Relaxed structures: CaNb3O8

In CaNb3O8, one Nb atom in 9 (site 3 of 3) was replaced by Ti or Zr. All runs used one cell of 36 atoms, in which the atoms and the lattice relaxed.

CaNb3O8 (P1), relaxed in r2SCAN:
36
Lattice="1.8917 -3.899 -6.686 -4.7176 1.9495 -6.7169 6.6089 5.8481 0.0311" pbc="T T T"
Ca 3.769 3.899 -13.351
O 1.057 1.949 -11.358
O 4.081 3.898 -11.191
Nb 1.167 -1.95 -9.467
Nb 1.167 1.949 -9.467
Nb 3.925 3.899 -9.439
O -3.302 0 -9.297
O 3.307 1.949 -9.266
O 1.736 0 -9.244
O 1.736 3.899 -9.244
O -0.75 -1.949 -9.117
O -0.75 1.95 -9.117
O 1.065 -1.95 -7.326
O -2.576 1.949 -7.278
O 1.065 1.949 -7.326
O 1.065 5.848 -7.326
O 4.033 -0.001 -7.247
O 4.033 3.898 -7.247
Ca 1.878 0 -6.665
Ca 1.878 3.899 -6.665
O -0.574 0 -6.612
Nb 5.778 0 -6.591
Nb -0.831 1.949 -6.622
O 6.035 1.949 -6.581
O -0.575 3.899 -6.612
Nb 5.778 3.898 -6.591
O -0.834 1.949 -4.672
O 5.775 3.898 -4.641
O 2.189 -0.001 -4.505
O 2.189 3.898 -4.505
Nb 2.034 0.001 -2.753
Nb 2.033 3.899 -2.753
Nb 5.885 3.899 -2.75
O -0.156 0 -2.558
O 1.415 1.95 -2.58
O 3.967 3.899 -2.4

CaNb3O8 (started in P1), relaxed in PBEsol (doubtful: it relaxed to a cell whose proportions differ from the given one's by over 8%):
{"group": "Cm", "cell": {"a": 13.178, "b": 3.891, "c": 6.905, "beta": 105.5}, "sites": [["Ca", "2a", 0.0012, 0, 0.9964], ["Nb", "2a", 0.1137, 0.5, 0.4148], ["Nb", "2a", 0.2046, 0.5, 0.9911], ["Nb", "2a", 0.4055, 0.5, 0.4109], ["O", "2a", 0.0663, 0, 0.3827], ["O", "2a", 0.0753, 0.5, 0.0946], ["O", "2a", 0.163, 0.5, 0.6984], ["O", "2a", 0.1853, 0, 0.9889], ["O", "2a", 0.2511, 0.5, 0.3586], ["O", "2a", 0.3512, 0.5, 0.0855], ["O", "2a", 0.4294, 0.5, 0.6745], ["O", "2a", 0.4486, 0, 0.3858]]}

CaNb3O8 (P1), relaxed in HSE06:
36
Lattice="1.889 -3.8785 -6.6754 -4.7059 1.939 -6.7047 6.5949 5.8175 0.0296" pbc="T T T"
Ca 3.774 3.877 -13.328
O 1.054 1.938 -11.335
O 4.071 3.878 -11.165
Nb 1.162 -1.94 -9.454
Nb 1.162 1.938 -9.454
Nb 3.921 3.88 -9.427
O -3.302 0.001 -9.284
O 3.293 1.94 -9.254
O 1.738 0 -9.238
O 1.738 3.878 -9.238
O -0.745 -1.939 -9.122
O -0.745 1.939 -9.122
O 1.053 -1.94 -7.314
O -2.554 1.939 -7.27
O 1.053 1.938 -7.314
O 1.053 5.817 -7.314
O 4.041 0 -7.24
O 4.041 3.878 -7.24
Ca 1.885 -0.001 -6.653
Ca 1.885 3.878 -6.653
O -0.57 -0.001 -6.587
Nb 5.769 -0.001 -6.568
Nb -0.826 1.939 -6.597
O 6.025 1.939 -6.558
O -0.57 3.878 -6.587
Nb 5.769 3.878 -6.568
O -0.835 1.939 -4.66
O 5.759 3.878 -4.631
O 2.182 0 -4.49
O 2.182 3.879 -4.49
Nb 2.032 0.002 -2.752
Nb 2.032 3.88 -2.752
Nb 5.867 3.878 -2.749
O -0.151 0 -2.563
O 1.404 1.94 -2.579
O 3.961 3.878 -2.417

Ti substituting for Nb (site 3 of 3) in CaNb3O8 (P1), 1 in 9, spin-polarized, relaxed in r2SCAN:
36
Lattice="1.8909 -3.8965 -6.6859 -4.6677 1.9468 -6.7022 6.5601 5.8451 0.0175" pbc="T T T"
Ca 3.77 3.884 -13.363
O 1.019 1.953 -11.3
O 4.058 3.867 -11.201
Nb 1.188 -1.939 -9.49
Nb 3.89 3.883 -9.454
Ti 1.214 1.948 -9.415
O -3.204 0.012 -9.291
O 3.271 1.953 -9.262
O 1.715 -0.022 -9.216
O 1.713 3.926 -9.22
O -0.73 -1.941 -9.116
O -0.729 1.953 -9.022
O 1.083 -1.957 -7.336
O 4.049 0.008 -7.254
O -2.549 1.944 -7.261
O 1.091 1.946 -7.318
O 4.027 3.892 -7.252
O 1.019 5.849 -7.326
Ca 1.891 0 -6.678
Nb -0.787 1.951 -6.666
Ca 1.873 3.901 -6.703
O -0.544 -0.003 -6.596
O 6.005 1.957 -6.558
O -0.56 3.887 -6.568
Nb 5.766 3.895 -6.605
Nb 5.732 -0.001 -6.468
O -0.803 1.931 -4.675
O 5.79 3.908 -4.661
O 2.243 -0.014 -4.515
O 2.076 3.95 -4.535
Nb 2.072 -0.008 -2.764
Nb 1.985 3.918 -2.784
Nb 5.828 3.885 -2.762
O 1.455 1.932 -2.608
O -0.143 -0.01 -2.549
O 3.935 3.877 -2.547

Ti substituting for Nb (site 3 of 3) in CaNb3O8 (P1), 1 in 9, spin-polarized, relaxed in PBEsol (doubtful):
36
Lattice="1.8611 -3.8906 -6.6333 -4.6647 1.9473 -6.6714 6.525 5.8369 0.0362" pbc="T T T"
O 1.023 1.951 -11.216
O 4.071 3.894 -11.109
Nb 1.158 -1.936 -9.415
Ti 1.186 1.948 -9.367
Nb 3.822 3.878 -9.368
O -3.23 0.015 -9.237
O 1.68 -0.007 -9.164
O 3.26 1.946 -9.2
O 1.687 3.906 -9.169
O -0.748 -1.955 -9.028
O -0.744 1.946 -8.985
O 1.062 -1.945 -7.269
O 1.062 1.949 -7.287
O 1.021 5.841 -7.257
O 3.977 -0.002 -7.193
O -2.583 1.947 -7.232
O 3.955 3.897 -7.208
O -0.589 0.002 -6.569
Ca 1.835 0.011 -6.623
Nb -0.816 1.948 -6.632
Ca 8.351 1.944 -6.574
Ca 1.821 3.891 -6.633
Nb 5.703 3.894 -6.561
O 5.93 1.949 -6.505
O -0.596 3.892 -6.542
Nb 5.686 0 -6.445
O -0.811 1.94 -4.65
O 5.728 3.899 -4.611
O 2.208 0.002 -4.48
O 2.138 3.886 -4.487
Nb 2.047 -0.006 -2.726
Nb 1.962 3.901 -2.737
Nb 5.803 3.888 -2.725
O 1.424 1.929 -2.567
O -0.177 -0.002 -2.545
O 3.913 3.898 -2.447

Ti substituting for Nb (site 3 of 3) in CaNb3O8 (P1), 1 in 9, spin-polarized, relaxed in HSE06:
36
Lattice="1.8558 -3.898 -6.6446 -4.6987 1.9487 -6.6948 6.5594 5.8523 0.0487" pbc="T T T"
O 0.96 1.958 -11.288
O 4.056 3.905 -11.116
Ti 1.207 1.952 -9.37
Nb 3.893 3.924 -9.383
O -3.219 0.009 -9.282
O 3.341 1.971 -9.219
O 1.762 -0.008 -9.127
O 1.694 4.005 -9.145
O -0.822 -1.937 -8.985
O -0.827 1.944 -8.953
O 1.027 -1.96 -7.316
O 1.031 1.952 -7.295
O 4.01 -0.008 -7.22
O -2.618 1.939 -7.224
O 3.958 3.923 -7.167
O 0.95 5.852 -7.248
Nb -0.859 1.954 -6.683
O -0.608 -0.004 -6.562
Ca 1.83 -0.003 -6.636
Ca 8.359 1.944 -6.571
O -0.636 3.875 -6.559
Ca 1.804 3.903 -6.645
Nb 5.713 3.906 -6.617
O 5.915 1.976 -6.512
Nb 5.684 0.002 -6.424
O -0.863 1.934 -4.683
O 5.796 3.907 -4.619
O 2.23 -0.009 -4.479
O 2.116 3.907 -4.48
Nb -0.631 1.944 -2.842
Nb 5.814 3.889 -2.758
Nb 2.064 -0.022 -2.741
Nb 1.95 3.947 -2.75
O 1.452 1.926 -2.601
O -0.182 -0.09 -2.506
O 3.948 3.897 -2.507

Zr substituting for Nb (site 3 of 3) in CaNb3O8 (P1), 1 in 9, relaxed in r2SCAN:
36
Lattice="1.8877 -3.9318 -6.7159 -4.6811 1.9637 -6.7377 6.5694 5.8962 0.0241" pbc="T T T"
O 1.057 1.96 -11.49
O 4.078 4.078 -11.237
Nb 1.18 -1.989 -9.521
Zr 1.213 1.963 -9.501
Nb 3.893 3.943 -9.494
O 3.49 1.966 -9.366
O 1.769 -0.039 -9.256
O -3.254 0.053 -9.296
O -0.724 -1.965 -9.166
O 1.769 3.965 -9.25
O -0.799 1.958 -9.083
O 1.058 -1.959 -7.341
O 4.009 -0.031 -7.33
O -2.588 1.956 -7.262
O 1.084 1.956 -7.328
O 4.016 3.967 -7.306
O 1.073 5.896 -7.345
Ca 1.874 -0.01 -6.667
Nb -0.83 1.96 -6.652
O 5.965 1.963 -6.653
Ca 8.402 1.97 -6.656
O -0.573 3.924 -6.676
Ca 1.864 3.933 -6.685
O -0.581 0.006 -6.628
Nb 5.753 -0.006 -6.648
Nb 5.754 3.935 -6.627
O -0.819 1.97 -4.691
O 5.761 3.928 -4.675
O 2.152 -0.003 -4.497
O 2.203 3.785 -4.527
Nb 2 3.917 -2.784
Nb 5.862 3.954 -2.779
Nb 2.02 -0.002 -2.742
O 1.424 1.908 -2.558
O -0.265 0.001 -2.548
O 3.962 3.931 -2.444

Zr substituting for Nb (site 3 of 3) in CaNb3O8 (P1), 1 in 9, relaxed in PBEsol (doubtful: it relaxed to a cell whose proportions differ from the given one's by over 8%):
36
Lattice="1.8693 -3.9273 -6.6715 -4.6694 1.9625 -6.7034 6.539 5.8902 0.033" pbc="T T T"
O 1.049 1.96 -11.424
O 4.076 4.079 -11.162
Nb 1.167 -1.987 -9.458
Zr 1.203 1.962 -9.445
Nb 3.849 3.937 -9.422
O 3.469 1.964 -9.299
O 1.74 -0.041 -9.2
O -3.257 0.053 -9.245
O 1.741 3.965 -9.194
O -0.732 -1.964 -9.085
O -0.804 1.957 -9.01
O 1.055 -1.959 -7.292
O 3.963 -0.036 -7.282
O 1.079 1.955 -7.277
O 3.968 3.97 -7.259
O 1.069 5.892 -7.298
O -2.603 1.954 -7.224
O -0.596 0.006 -6.6
Ca 1.841 -0.009 -6.617
Nb 5.717 -0.003 -6.618
Nb -0.836 1.961 -6.631
O 5.914 1.964 -6.615
Ca 8.341 1.969 -6.592
O -0.59 3.919 -6.646
Ca 1.831 3.929 -6.633
Nb 5.715 3.933 -6.598
O -0.819 1.967 -4.668
O 5.733 3.925 -4.644
O 2.16 -0.001 -4.466
O 2.217 3.772 -4.498
Nb 1.974 3.916 -2.758
Nb 5.837 3.95 -2.753
Nb 1.999 -0.002 -2.711
O -0.27 0 -2.539
O 1.407 1.907 -2.539
O 3.942 3.93 -2.405

Zr substituting for Nb (site 3 of 3) in CaNb3O8 (P1), 1 in 9, relaxed in HSE06:
36
Lattice="1.8821 -3.9163 -6.7081 -4.6684 1.9555 -6.73 6.5513 5.8726 0.0247" pbc="T T T"
O 1.044 1.95 -11.475
O 4.037 4.033 -11.211
Zr 1.206 1.955 -9.487
Nb 3.904 3.924 -9.476
O 3.466 1.956 -9.36
O -3.23 0.038 -9.286
O 1.78 -0.028 -9.25
O -0.726 -1.961 -9.187
O 1.78 3.937 -9.239
O -0.808 1.952 -9.098
O 1.04 -1.949 -7.327
O 4.009 -0.021 -7.319
O 1.056 1.947 -7.322
O -2.579 1.951 -7.261
O 4.018 3.935 -7.293
O 1.061 5.87 -7.33
Ca 1.871 -0.007 -6.665
O -0.579 3.912 -6.665
Ca 1.862 3.911 -6.68
O -0.596 0.006 -6.617
Nb 5.74 -0.007 -6.624
Nb -0.84 1.948 -6.627
O 5.95 1.949 -6.636
Ca 8.379 1.963 -6.645
Nb 5.739 3.92 -6.591
O -0.822 1.96 -4.695
O 5.745 3.915 -4.672
O 2.127 -0.005 -4.487
O 2.175 3.802 -4.51
Nb -0.692 1.932 -2.805
Nb 2.019 3.904 -2.776
Nb 5.864 3.943 -2.771
Nb 2.014 -0.001 -2.747
O -0.246 0.002 -2.556
O 1.437 1.917 -2.561
O 3.949 3.919 -2.457
